Computed properties of Pb4Sn3S7 (Imm2)

The starting structure is that of PbS (Fm-3m), with 3/7 of the Pb replaced by Sn in one ordered arrangement.

Structure relaxed by r2SCAN in our DFT code. Relaxed separately: the hybrid HSE06 (our DFT code), PBEsol (our DFT code) and the machine-learned potential PET-OMat-S.

Computing times, on virtual CPUs of a shared AMD EPYC server
Method | k-points | One run
r2SCAN (our DFT code) | 6×6×6 | 2.3 min on 2 CPUs
r2SCAN (VASP) | 6×6×6 | not given
PBEsol (our DFT code) | 6×6×6 | 2.5 min on 1 CPU
HSE06 (our DFT code) | 4×4×4 | 1.7 min on 4 CPUs
HSE12 (our DFT code) | 4×4×4 | 2.1 min on 4 CPUs
PET-OMat-S | n/a | under 1 s on 1 CPU
One run is the wall time to compute the 14-atom cell from scratch, at fixed geometry with those k-points, plus any analysis of its bands, orbitals and charges, which differs between methods. Semilocal runs correct the energies, forces and stresses of HSE06 (our DFT code) and HSE12 (our DFT code) for a coarse k-mesh, and a single run's time leaves them out.

Spin-orbit coupling is left out of the properties listed below, though the crystal holds Pb. The formation energy's elemental references include the S8 molecule. The HSE06 k-mesh is coarse, which can put its gap about 0.1 eV off.

The crystal is orthorhombic (Imm2). Its primitive cell in extended XYZ format, in Å:
14
Lattice="4.1751 0 0 0 5.9114 0 -2.0875 -2.9557 14.6271" pbc="T T T"
S 2.088 0 10.337
S 2.088 0 6.262
S 2.088 0 2.172
S 0 2.956 12.5
S 0 2.956 8.445
S 0 2.956 4.206
S 2.088 0 14.596
Sn 2.088 2.956 10.421
Sn 0 0 8.351
Sn 0 0 4.211
Pb 2.088 2.956 14.623
Pb 2.088 2.956 6.294
Pb 2.088 2.956 2.106
Pb 0 0 12.492

Sn has 6 S at 2.87 to 2.96 Å; Pb has 6 S at 2.95 to 3.02 Å.

Method | Band gap (eV) | Formation energy (eV/atom) | Volume per atom (Å³)
r2SCAN | 0.05 | −0.567 | 25.79
HSE06 | 0.23 | −0.472 | 25.75
PBEsol | 0.00 | −0.520 | 24.81
PET-OMat-S | n/a | −0.494 | 26.17

The r2SCAN gap is so narrow that the bands may be crossed or inverted.

At 0 K, PET-OMat-S finds it unstable, with imaginary vibration at the zone centre (down to 81i cm⁻¹).